Tetragonal Au6CuIn2 from first principles

The starting structure is a calculated one from the Alexandria database (agm005713871).

The geometry is from r2SCAN (our DFT code, 500 eV cutoff) under symmetry constraints. Values from PBEsol (our DFT code) and the machine-learned potential PET-OMat-S follow a separate relaxation.

Computing times, on virtual CPUs of a shared AMD EPYC server
Method | k-points | One run
r2SCAN (our DFT code) | 4×4×9 | 2.4 min on 2 CPUs
r2SCAN (VASP) | 4×4×9 | not given
PBEsol (our DFT code) | 4×4×9 | 2.1 min on 2 CPUs
HSE06 (our DFT code) | 4×4×9 | 77 s on 16 CPUs
HISS (our DFT code) | 4×4×9 | 73 s on 16 CPUs
PET-OMat-S | n/a | under 1 s on 1 CPU
One run is the wall time to compute the 18-atom cell from scratch, at fixed geometry with those k-points, plus any analysis of its bands, orbitals and charges, which differs between methods.

The density of states is a broadened average over interpolated bands, and can be 20% or more from the value at the Fermi level itself.

Formation energy (eV/atom): r2SCAN gives −0.120, PBEsol gives −0.117, PET-OMat-S gives −0.113
Volume per atom (Å³): r2SCAN gives 17.64, PBEsol gives 17.20, PET-OMat-S gives 18.14
Bulk modulus (GPa): PBEsol gives 140, PET-OMat-S gives 108
Density of states within 0.4 eV of E_F (states/eV per atom): r2SCAN gives 0.24, PBEsol gives 0.24
Highest phonon at Γ (cm⁻¹): PBEsol gives 154, PET-OMat-S gives 143

It has no band gap in r2SCAN. It has none in HSE06 or HISS either.

At 0 K, PBEsol finds no imaginary vibration at the zone centre.

The crystal is tetragonal (P42/mnm). Its primitive cell in extended XYZ format, in Å:
18
Lattice="8.8853 0 0 0 8.8853 0 0 0 4.0229" pbc="T T T"
Cu 0 0 0
Cu 4.443 4.443 2.011
In 2.906 5.98 0
In 5.98 2.906 0
In 7.348 7.348 2.011
In 1.537 1.537 2.011
Au 3.123 3.123 0
Au 5.762 5.762 0
Au 1.319 7.566 2.011
Au 7.566 1.319 2.011
Au 0.013 5.968 0
Au 8.872 2.917 0
Au 7.36 4.456 2.011
Au 1.526 4.43 2.011
Au 4.456 7.36 2.011
Au 4.43 1.526 2.011
Au 2.917 8.872 0
Au 5.968 0.013 0